Relaxed structures: Mn2NiZnAl4

In Mn2NiZnAl4, every Zn atom was replaced by Mg, Ga, Ag or Hg. Each began in the structure of Mn2NiZnAl4, and the atoms and the lattice relaxed within its symmetry.

Mn2NiMgAl4 (Pmmm), spin-polarized, relaxed in PBE (VASP):
{"group": "Pmmm", "cell": {"a": 2.828, "b": 5.636, "c": 7.064}, "sites": [["Al", "4u", 0, 0.2656, 0.2649], ["Mg", "1b", 0.5, 0, 0], ["Mn", "1d", 0.5, 0, 0.5], ["Mn", "1h", 0.5, 0.5, 0.5], ["Ni", "1f", 0.5, 0.5, 0]]}

Mn2NiHgAl4 (Pmmm), held on the lattice of Mn2NiZnAl4, spin-polarized, relaxed in PBE (VASP):
{"group": "Pmmm", "cell": {"a": 2.808, "b": 5.613, "c": 6.777}, "sites": [["Al", "4u", 0, 0.2673, 0.2677], ["Hg", "1b", 0.5, 0, 0], ["Mn", "1d", 0.5, 0, 0.5], ["Mn", "1h", 0.5, 0.5, 0.5], ["Ni", "1f", 0.5, 0.5, 0]]}
